Relaxed structures: Bi2Sb2Se3Te3

In a sheet of Bi2Sb2Se3Te3, one Te atom in 6 (site 2 of 3) was replaced by Cl, Br or I. All runs used one cell of 20 atoms, in which the atoms and the in-plane lattice relaxed.

A sheet of Bi2Sb2Se3Te3, relaxed in PBEsol (VASP):
20
Lattice="4.1663 7.2271 0 -8.3326 0 0 0 0 20.4077" pbc="T T F"
Te -4.166 4.76 6.471
Te 0 4.76 6.471
Se -6.249 1.268 6.747
Se -2.083 1.268 6.747
Sb -4.166 2.397 8.199
Sb 0 2.397 8.199
Bi -2.083 6.033 8.298
Bi 2.083 6.033 8.298
Te -6.249 3.569 10.275
Te -2.083 3.569 10.275
Te -4.166 0.051 10.35
Te 0 0.051 10.35
Bi -4.166 4.831 12.324
Bi 0 4.831 12.324
Sb -6.249 1.181 12.431
Sb -2.083 1.181 12.431
Se -4.166 2.332 13.866
Se 0 2.332 13.866
Se -2.083 6.101 13.874
Se 2.083 6.101 13.874

Cl substituting for Te (site 2 of 3) in a sheet of Bi2Sb2Se3Te3, 1 in 6, spin-polarized, relaxed in PBEsol (VASP):
20
Lattice="4.206 7.1672 0 -8.412 0 0 0 0 20.4077" pbc="T T F"
Te -4.199 4.757 6.469
Te -0.007 4.757 6.469
Se -6.309 1.277 6.734
Se -2.103 1.258 6.872
Sb -4.258 2.39 8.15
Sb 0.052 2.39 8.15
Bi 2.103 5.985 8.3
Bi -2.103 5.982 8.359
Te -4.194 0.059 10.348
Te -0.012 0.059 10.348
Te -2.103 3.521 10.271
Cl 2.103 3.613 10.395
Bi -4.209 4.765 12.288
Bi 0.003 4.765 12.288
Sb -6.309 1.199 12.422
Sb -2.103 1.156 12.464
Se -2.103 6 13.754
Se -4.215 2.279 13.866
Se 0.009 2.279 13.866
Se 2.103 6.01 13.858

Br substituting for Te (site 2 of 3) in a sheet of Bi2Sb2Se3Te3, 1 in 6, spin-polarized, relaxed in PBEsol (VASP):
20
Lattice="4.2261 7.1997 0 -8.4522 0 0 0 0 20.4077" pbc="T T F"
Te -4.216 4.78 6.491
Te -0.01 4.78 6.491
Se -6.339 1.282 6.754
Se -2.113 1.271 6.807
Sb -4.247 2.384 8.127
Sb 0.021 2.384 8.127
Bi 2.113 6.06 8.278
Bi -2.113 6.016 8.38
Te -2.113 3.54 10.277
Br -6.339 3.588 10.308
Te -4.216 0.057 10.359
Te -0.01 0.057 10.359
Bi -4.209 4.8 12.316
Bi -0.018 4.8 12.316
Sb -6.339 1.19 12.458
Sb -2.113 1.164 12.46
Se -2.113 6.029 13.796
Se 2.113 6.041 13.848
Se -4.23 2.286 13.861
Se 0.003 2.286 13.861

I substituting for Te (site 2 of 3) in a sheet of Bi2Sb2Se3Te3, 1 in 6, spin-polarized, relaxed in PBEsol (VASP):
20
Lattice="4.2584 7.237 0 -8.5168 0 0 0 0 20.4077" pbc="T T F"
Te -4.244 4.813 6.514
Te -0.014 4.813 6.514
Se -2.129 1.279 6.701
Se -6.388 1.282 6.764
Sb -4.238 2.37 8.066
Sb -0.02 2.37 8.066
Bi 2.129 6.153 8.261
Bi -2.129 6.052 8.4
I -6.388 3.57 10.279
Te -2.129 3.558 10.276
Te -4.252 0.057 10.367
Te -0.006 0.057 10.367
Sb -2.129 1.171 12.444
Bi -4.197 4.851 12.356
Bi -0.062 4.851 12.356
Sb -6.388 1.162 12.53
Se -4.255 2.293 13.848
Se -0.003 2.293 13.848
Se 2.129 6.074 13.824
Se -2.129 6.065 13.893
